Relaxed structures: InGa3S4

In InGa3S4, one In atom in 4 was replaced by Zn, Cd or Pb. All runs used one cell of 32 atoms, in which the atoms and the lattice relaxed.

Zn substituting for In in InGa3S4 (P3m1), 1 in 4, spin-polarized, relaxed in PBE+D3(BJ):
{"group": "P3m1", "cell": {"a": 7.321, "c": 15.207}, "sites": [["Ga", "1a", 0, 0, 0.5745], ["Ga", "1c", "2/3", "1/3", 0.0811], ["Ga", "1c", "2/3", "1/3", 0.9199], ["Ga", "3d", 0.1666, 0.3332, 0.9196], ["Ga", "3d", 0.1667, 0.3335, 0.081], ["Ga", "3d", 0.5001, 0.0001, 0.5909], ["In", "3d", 0.0008, 0.5004, 0.4192], ["S", "1a", 0, 0, 0.1494], ["S", "1a", 0, 0, 0.8507], ["S", "1b", "1/3", "2/3", 0.333], ["S", "1b", "1/3", "2/3", 0.6605], ["S", "3d", 0.3225, 0.1613, 0.34], ["S", "3d", 0.3273, 0.1637, 0.6558], ["S", "3d", 0.5001, 0.0002, 0.1494], ["S", "3d", 0.5002, 0.0004, 0.8507], ["Zn", "1a", 0, 0, 0.4107]]}

Cd substituting for In in InGa3S4 (P3m1), 1 in 4, spin-polarized, relaxed in PBE+D3(BJ):
{"group": "P3m1", "cell": {"a": 7.345, "c": 15.264}, "sites": [["Cd", "1a", 0, 0, 0.4211], ["Ga", "1a", 0, 0, 0.5897], ["Ga", "1c", "2/3", "1/3", 0.0809], ["Ga", "1c", "2/3", "1/3", 0.9201], ["Ga", "3d", 0.1667, 0.3334, 0.0808], ["Ga", "3d", 0.1668, 0.3335, 0.9199], ["Ga", "3d", 0.5009, 0.0018, 0.5889], ["In", "3d", 0.5024, 0.0047, 0.4167], ["S", "1a", 0, 0, 0.1483], ["S", "1a", 0, 0, 0.8518], ["S", "1b", "1/3", "2/3", 0.3352], ["S", "1b", "1/3", "2/3", 0.6569], ["S", "3d", 0, 0.5, 0.1484], ["S", "3d", 0.3324, 0.1662, 0.3333], ["S", "3d", 0.3349, 0.1674, 0.6592], ["S", "3d", 0.5, 0.0001, 0.8515]]}

Pb substituting for In in InGa3S4 (P3m1), 1 in 4, relaxed in PBE+D3(BJ):
{"group": "P3m1", "cell": {"a": 7.345, "c": 15.643}, "sites": [["Ga", "1a", 0, 0, 0.6041], ["Ga", "1c", "2/3", "1/3", 0.0766], ["Ga", "1c", "2/3", "1/3", 0.9197], ["Ga", "3d", 0.1664, 0.3329, 0.0767], ["Ga", "3d", 0.1666, 0.3332, 0.9201], ["Ga", "3d", 0.5021, 0.0043, 0.5902], ["In", "3d", 0.5024, 0.0047, 0.4211], ["Pb", "1a", 0, 0, 0.4181], ["S", "1a", 0, 0, 0.144], ["S", "1a", 0, 0, 0.8525], ["S", "1b", "1/3", "2/3", 0.3403], ["S", "1b", "1/3", "2/3", 0.654], ["S", "3d", 0.0004, 0.5002, 0.1432], ["S", "3d", 0.0006, 0.5003, 0.8529], ["S", "3d", 0.3475, 0.1738, 0.6626], ["S", "3d", 0.3495, 0.1748, 0.3302]]}
